Relaxed structures: Sc5In4Ga

Films of Sc5In4Ga were cut with (110) or (101) faces. Each has the bulk's composition, and bare surfaces. Indices refer to the conventional cell of the ordered crystal (P4/mmm). The in-plane lattice was held at the bulk's, and all atoms relaxed.

The (110) surface of Sc5In4Ga (P4/mmm), 9.0 Å film, relaxed in r2SCAN:
40
Lattice="21.0368 0 0 0 4.5245 0 0 0 19.7327" pbc="T T F"
Sc 0 2.262 6.438
Sc 4.328 2.262 6.428
Sc 8.672 2.262 6.437
Sc 12.365 2.262 6.437
Sc 16.709 2.262 6.428
In 2.163 0 6.467
In 6.48 0 6.463
In 14.557 0 6.463
In 18.874 0 6.467
Ga 10.518 0 6.569
In 6.457 2.262 8.649
In 14.58 2.262 8.649
In 2.16 2.262 8.658
Ga 10.518 2.262 8.689
In 18.877 2.262 8.658
Sc 0 0 8.76
Sc 4.33 0 8.757
Sc 8.647 0 8.796
Sc 12.39 0 8.796
Sc 16.707 0 8.757
Sc 8.647 2.262 10.937
Sc 12.39 2.262 10.937
Ga 10.518 0 11.044
Sc 0 2.262 10.973
Sc 4.33 2.262 10.976
Sc 16.707 2.262 10.976
In 2.16 0 11.074
In 6.457 0 11.083
In 14.58 0 11.083
In 18.877 0 11.074
Ga 10.518 2.262 13.163
Sc 0 0 13.295
Sc 4.328 0 13.305
Sc 8.672 0 13.296
Sc 12.365 0 13.296
Sc 16.709 0 13.305
In 2.163 2.262 13.265
In 6.48 2.262 13.27
In 14.557 2.262 13.27
In 18.874 2.262 13.265

The (110) surface of Sc5In4Ga (P4/mmm), 9.0 Å film, relaxed in PBEsol:
40
Lattice="20.7328 0 0 0 4.4884 0 0 0 19.7327" pbc="T T F"
In 2.138 0 6.496
In 6.399 0 6.485
In 14.334 0 6.485
In 18.595 0 6.496
Sc 0 2.244 6.482
Sc 4.273 2.244 6.468
Sc 8.55 2.244 6.465
Sc 12.183 2.244 6.465
Sc 16.46 2.244 6.468
Ga 10.366 0 6.585
In 2.133 2.244 8.678
In 6.369 2.244 8.667
Ga 10.366 2.244 8.698
In 14.364 2.244 8.667
In 18.6 2.244 8.678
Sc 0 0 8.77
Sc 4.273 0 8.768
Sc 8.52 0 8.808
Sc 12.213 0 8.808
Sc 16.46 0 8.768
Sc 8.52 2.244 10.925
Sc 12.213 2.244 10.925
Ga 10.366 0 11.035
Sc 0 2.244 10.962
Sc 4.273 2.244 10.965
Sc 16.46 2.244 10.965
In 2.133 0 11.055
In 6.369 0 11.065
In 14.364 0 11.065
In 18.6 0 11.055
Ga 10.366 2.244 13.148
In 2.138 2.244 13.237
In 6.399 2.244 13.248
In 14.334 2.244 13.248
In 18.595 2.244 13.237
Sc 0 0 13.251
Sc 4.273 0 13.265
Sc 8.55 0 13.268
Sc 12.183 0 13.268
Sc 16.46 0 13.265

The (101) surface of Sc5In4Ga (P4/mmm), 9.4 Å film, relaxed in r2SCAN:
30
Lattice="21.2787 0 0 0 3.1993 0 0 0 21.8599" pbc="T T F"
In 1.663 1.6 6.49
Sc 12.203 0 6.774
In 6.152 1.6 7.099
Sc 16.462 0 7.302
Sc 20.71 0 7.704
Ga 10.244 1.6 7.886
Sc 3.741 0 8.152
In 14.182 1.6 8.429
Sc 8.151 0 8.919
In 18.385 1.6 8.986
In 1.364 1.6 9.577
Sc 11.826 0 9.844
In 5.622 1.6 10.112
Sc 16.043 0 10.416
Sc 20.304 0 10.93
Ga 9.665 1.6 10.93
Sc 3.287 0 11.444
In 13.708 1.6 11.748
Sc 7.503 0 12.016
In 17.966 1.6 12.283
Sc 11.179 0 12.941
In 0.945 1.6 12.874
In 5.147 1.6 13.43
Sc 15.589 0 13.707
Ga 9.086 1.6 13.974
Sc 19.898 0 14.156
Sc 2.868 0 14.558
In 13.178 1.6 14.761
Sc 7.126 0 15.086
In 17.666 1.6 15.37

The (101) surface of Sc5In4Ga (P4/mmm), 9.4 Å film, relaxed in PBEsol:
30
Lattice="20.9743 0 0 0 3.1738 0 0 0 21.8599" pbc="T T F"
In 1.735 1.587 6.548
Sc 12.005 0 6.761
In 6.099 1.587 7.155
Sc 16.236 0 7.3
Sc 20.462 0 7.733
Ga 10.027 1.587 7.851
Sc 3.733 0 8.26
In 13.963 1.587 8.408
Sc 8.008 0 9.004
In 18.142 1.587 8.974
In 1.361 1.587 9.617
Sc 11.634 0 9.79
In 5.552 1.587 10.198
Sc 15.817 0 10.369
Sc 20.014 0 10.93
Ga 9.527 1.587 10.93
Sc 3.236 0 11.491
In 13.501 1.587 11.662
Sc 7.42 0 12.07
In 17.692 1.587 12.242
Sc 11.045 0 12.855
In 0.912 1.587 12.886
In 5.09 1.587 13.452
Sc 15.32 0 13.6
Ga 9.027 1.587 14.009
Sc 19.565 0 14.127
Sc 2.817 0 14.56
In 12.954 1.587 14.705
Sc 7.048 0 15.099
In 17.318 1.587 15.312
